Relaxed structures: Hf3Ti2N5

One point defect at a time was put into Hf3Ti2N5: N vacancy (site 1 of 3); Hf vacancy (site 1 of 2); Hf vacancy (site 2 of 2). The perfect cell has 40 atoms. Its lattice was held, and the atoms relaxed.

Hf3Ti2N5 (R-3m), relaxed in PBE:
{"group": "R-3m", "cell": {"a": 3.152, "c": 38.17}, "sites": [["Hf", "3b", 0, 0, 0.5], ["Hf", "6c", 0, 0, 0.2978], ["N", "3a", 0, 0, 0], ["N", "6c", 0, 0, 0.2006], ["N", "6c", 0, 0, 0.4024], ["Ti", "6c", 0, 0, 0.1004]]}

A neutral N vacancy (site 1 of 3) in Hf3Ti2N5 (R-3m), 40-atom cell, relaxed in PBE:
{"group": "R3m", "cell": {"a": 6.305, "c": 38.17}, "sites": [["Hf", "3a", 0, 0, 0.0002], ["Hf", "3a", 0, 0, 0.2022], ["Hf", "3a", 0, 0, 0.7977], ["Hf", "9b", 0.0017, 0.5009, 0.0001], ["Hf", "9b", 0.167, 0.334, 0.5353], ["Hf", "9b", 0.1677, 0.3355, 0.1317], ["N", "3a", 0, 0, 0.2992], ["N", "3a", 0, 0, 0.4998], ["N", "3a", 0, 0, 0.7008], ["N", "3a", 0, 0, 0.9026], ["N", "9b", 0.0003, 0.5001, 0.0976], ["N", "9b", 0.0024, 0.5012, 0.5003], ["N", "9b", 0.003, 0.5015, 0.701], ["N", "9b", 0.1669, 0.3339, 0.2357], ["N", "9b", 0.167, 0.3339, 0.6326], ["Ti", "3a", 0, 0, 0.3996], ["Ti", "3a", 0, 0, 0.6006], ["Ti", "9b", 0.0151, 0.5076, 0.3985], ["Ti", "9b", 0.1676, 0.3352, 0.9338]]}

A neutral Hf vacancy (site 1 of 2) in Hf3Ti2N5 (R-3m), 40-atom cell, relaxed in PBE:
{"group": "R3m", "cell": {"a": 6.305, "c": 38.17}, "sites": [["Hf", "3a", 0, 0, 0.0007], ["Hf", "3a", 0, 0, 0.2036], ["Hf", "9b", 0.1668, 0.3336, 0.131], ["Hf", "9b", 0.1673, 0.3346, 0.3332], ["Hf", "9b", 0.1696, 0.3391, 0.5336], ["N", "3a", 0, 0, 0.0978], ["N", "3a", 0, 0, 0.2993], ["N", "3a", 0, 0, 0.4996], ["N", "3a", 0, 0, 0.7011], ["N", "3a", 0, 0, 0.9017], ["N", "9b", 0.0098, 0.5049, 0.0971], ["N", "9b", 0.1668, 0.3337, 0.0342], ["N", "9b", 0.1671, 0.3341, 0.6326], ["N", "9b", 0.1688, 0.3375, 0.2353], ["N", "9b", 0.1736, 0.3471, 0.8347], ["Ti", "3a", 0, 0, 0.3973], ["Ti", "3a", 0, 0, 0.6005], ["Ti", "9b", 0.0075, 0.5037, 0.6004], ["Ti", "9b", 0.0159, 0.5079, 0.4013]]}

A neutral Hf vacancy (site 2 of 2) in Hf3Ti2N5 (R-3m), 40-atom cell, relaxed in PBE:
{"group": "R-3m", "cell": {"a": 6.305, "c": 38.17}, "sites": [["Hf", "6c", 0, 0, 0.2025], ["Hf", "9e", 0, 0.5, 0], ["Hf", "18h", 0.0024, 0.5012, 0.7977], ["N", "3b", 0, 0, 0.5], ["N", "6c", 0, 0, 0.0971], ["N", "6c", 0, 0, 0.2996], ["N", "9d", 0, 0.5, 0.5], ["N", "18h", 0.0011, 0.5005, 0.9026], ["N", "18h", 0.0122, 0.5061, 0.2983], ["Ti", "6c", 0, 0, 0.4011], ["Ti", "18h", 0.0156, 0.5078, 0.6022]]}
